Relaxed structures: KSbO3

In KSbO3, one Sb atom in 8 was replaced by Ti or As. All runs used one cell of 40 atoms, in which the atoms and the lattice relaxed.

KSbO3 (Fd-3m), relaxed in r2SCAN (VASP):
{"group": "Fd-3m", "origin": 2, "cell": {"a": 10.494}, "sites": [["K", "16d", 0, 0, 0.5], ["O", "48f", 0.0695, 0.375, 0.375], ["Sb", "16c", 0, 0, 0]]}

KSbO3 (Fd-3m), relaxed in PBEsol (Quantum ESPRESSO):
{"group": "Fd-3m", "origin": 2, "cell": {"a": 10.523}, "sites": [["K", "16c", 0, 0, 0], ["O", "48f", 0.0716, 0.375, 0.875], ["Sb", "16d", 0, 0, 0.5]]}

Ti substituting for Sb in KSbO3 (Fd-3m), 1 in 8, spin-polarized, relaxed in r2SCAN (VASP):
{"group": "P2/m", "cell": {"a": 7.425, "b": 7.413, "c": 10.491, "beta": 90.14}, "sites": [["K", "1b", 0, 0.5, 0], ["K", "1c", 0, 0, 0.5], ["K", "1e", 0.5, 0.5, 0], ["K", "1g", 0.5, 0, 0.5], ["K", "4o", 0.2529, 0.248, 0.7516], ["O", "2m", 0.2486, 0, 0.3208], ["O", "2m", 0.251, 0, 0.936], ["O", "2n", 0.2498, 0.5, 0.1802], ["O", "2n", 0.2503, 0.5, 0.5698], ["O", "4o", 0.0529, 0.1953, 0.1256], ["O", "4o", 0.0546, 0.3058, 0.3747], ["O", "4o", 0.4388, 0.189, 0.1243], ["O", "4o", 0.444, 0.3054, 0.3751], ["Sb", "1a", 0, 0, 0], ["Sb", "1f", 0, 0.5, 0.5], ["Sb", "1h", 0.5, 0.5, 0.5], ["Sb", "4o", 0.249, 0.2495, 0.2499], ["Ti", "1d", 0.5, 0, 0]]}

Ti substituting for Sb in KSbO3 (Fd-3m), 1 in 8, spin-polarized, relaxed in PBEsol (Quantum ESPRESSO):
{"group": "P2/m", "cell": {"a": 7.434, "b": 7.43, "c": 10.51, "beta": 90.06}, "sites": [["K", "1b", 0, 0.5, 0], ["K", "1c", 0, 0, 0.5], ["K", "1e", 0.5, 0.5, 0], ["K", "1g", 0.5, 0, 0.5], ["K", "4o", 0.2536, 0.2473, 0.7525], ["O", "2m", 0.2486, 0, 0.3229], ["O", "2m", 0.2522, 0, 0.936], ["O", "2n", 0.2502, 0.5, 0.5723], ["O", "2n", 0.2505, 0.5, 0.1777], ["O", "4o", 0.0503, 0.1975, 0.1259], ["O", "4o", 0.0529, 0.3037, 0.3745], ["O", "4o", 0.4404, 0.1889, 0.1235], ["O", "4o", 0.4463, 0.3033, 0.375], ["Sb", "1a", 0, 0, 0], ["Sb", "1f", 0, 0.5, 0.5], ["Sb", "1h", 0.5, 0.5, 0.5], ["Sb", "4o", 0.2498, 0.2492, 0.2492], ["Ti", "1d", 0.5, 0, 0]]}

As substituting for Sb in KSbO3 (Fd-3m), 1 in 8, relaxed in r2SCAN (VASP):
{"group": "P2/m", "cell": {"a": 7.353, "b": 7.38, "c": 10.417, "beta": 90.33}, "sites": [["As", "1g", 0.5, 0, 0.5], ["K", "1a", 0, 0, 0], ["K", "1d", 0.5, 0, 0], ["K", "1f", 0, 0.5, 0.5], ["K", "1h", 0.5, 0.5, 0.5], ["K", "4o", 0.252, 0.2473, 0.7475], ["O", "2m", 0.2504, 0, 0.1806], ["O", "2m", 0.2618, 0, 0.5638], ["O", "2n", 0.2501, 0.5, 0.9291], ["O", "2n", 0.2552, 0.5, 0.323], ["O", "4o", 0.0516, 0.1947, 0.3746], ["O", "4o", 0.0568, 0.3056, 0.1262], ["O", "4o", 0.4463, 0.3049, 0.127], ["O", "4o", 0.447, 0.1842, 0.3818], ["Sb", "1b", 0, 0.5, 0], ["Sb", "1c", 0, 0, 0.5], ["Sb", "1e", 0.5, 0.5, 0], ["Sb", "4o", 0.2524, 0.248, 0.253]]}

As substituting for Sb in KSbO3 (Fd-3m), 1 in 8, relaxed in PBEsol (Quantum ESPRESSO):
{"group": "P2/m", "cell": {"a": 7.379, "b": 7.403, "c": 10.452, "beta": 90.28}, "sites": [["As", "1g", 0.5, 0, 0.5], ["K", "1a", 0, 0, 0], ["K", "1d", 0.5, 0, 0], ["K", "1f", 0, 0.5, 0.5], ["K", "1h", 0.5, 0.5, 0.5], ["K", "4o", 0.2521, 0.2474, 0.7476], ["O", "2m", 0.2501, 0, 0.1784], ["O", "2m", 0.2611, 0, 0.5661], ["O", "2n", 0.2501, 0.5, 0.9271], ["O", "2n", 0.255, 0.5, 0.325], ["O", "4o", 0.0493, 0.1967, 0.3744], ["O", "4o", 0.0545, 0.3035, 0.1262], ["O", "4o", 0.4483, 0.3028, 0.1269], ["O", "4o", 0.4487, 0.1869, 0.3814], ["Sb", "1b", 0, 0.5, 0], ["Sb", "1c", 0, 0, 0.5], ["Sb", "1e", 0.5, 0.5, 0], ["Sb", "4o", 0.2521, 0.2481, 0.2528]]}
